Magnetic moments of RbFeAsO4 (Pna21)

The starting structure is that of CsZnPO4 (Pna21), with Zn replaced by Fe, Cs replaced by Rb, and P replaced by As.

VASP relaxed the atoms and the lattice in PBE+U, with PBE PAW potentials (O, Fe_pv, As, Rb_sv), a 520 eV cutoff, Gaussian smearing of 0.05 eV, U = 5.3 eV on Fe d and 3×3×4 k-points along the computed cell's own vectors. r2SCAN was run once at that geometry, with no U, from the same starting spins. The spins are collinear and spin–orbit coupling is left out, so no moment has an orbital part. An atom's moment is the part within a sphere round it, so the atoms' moments needn't add up to the cell's. In a test, such moments on V to Ni lay typically 0.2 to 0.4 μB from measured ordered moments. In a test, a search of spin orders like the one below ended with antiparallel spins for three in four known antiferromagnets, and with parallel ones for seven in eight ferromagnets.

Computing times, on virtual CPUs of a shared server
Method | k-points | Work | Runs | Total CPU time
PBE+U (VASP) | 3×3×4 | 1 cell of 28 atoms, relaxed | 8 | 10 h
r2SCAN (VASP) | 3×3×4 | 1 cell of 28 atoms, fixed geometry | 1 | 1.9 h
A total includes any relaxation, mostly from another method's geometry, and further runs for band edges, spin states, other properties or references, whose cells and meshes can differ.

A machine-learned potential finds that the relaxed structure, once disturbed, distorts and gains about 14 meV per atom or more. The PBE+U formation energy is against the pure elements, each relaxed by the same method but with no U on Fe. It includes the fitted corrections of Wang et al. (2021) that the Materials Project uses: −0.687 eV for each O and −2.256 eV for each Fe. In a test on known compounds, such values lay typically 0.05 eV per atom from measured enthalpies, and over 0.18 in one case of ten. It doesn't show whether the crystal is stable against other compounds.

The crystal is orthorhombic, Pna21 (No. 33), with a = 9.290 Å, b = 9.681 Å, c = 5.683 Å. These and the sites are of the conventional cell, and the computed one has 28 atoms.

Element | Site | Position | Spin moment in PBE+U (μB) | Spin moment in r2SCAN (μB)
O | 4a | 0.2581, 0.0666, 0.4224 | 0.03 | 0.06
O | 4a | 0.2168, 0.7825, 0.3837 | 0.03 | 0.05
O | 4a | 0.2905, 0.4612, 0.4771 | 0.03 | 0.06
O | 4a | 0.0315, 0.3960, 0.6899 | 0.02 | 0.05
Fe | 4a | 0.1788, 0.5890, 0.2606 | 3.72 | 3.59
As | 4a | 0.2105, 0.4247, 0.7463 | 0.02 | 0.02
Rb | 4a | 0.0069, 0.2116, 0.2481 | 0.00 | 0.00

Property | Method and value
Net spin moment of the 28-atom cell | PBE+U gives 16.00 μB, r2SCAN gives 16.00 μB
Formation energy | PBE+U gives −1.877 eV/atom
Volume | PBE+U gives 18.25 Å³ per atom

In PBE+U the state given has parallel spins, and a gap at the computed k-points. Its spins started with sizes of 5 μB on Fe. The crystal was first relaxed from a start with parallel spins, and two other patterns of signs were then tried at that geometry. The first state is the one given. The nearest other had antiparallel spins that cancel, and lay within 1 meV per atom of Fe of it, above or below. So small a difference leaves the true order open. The relaxation kept the symmetry of the atoms and their starting spins. Any distortions of under 0.02 Å were then averaged out.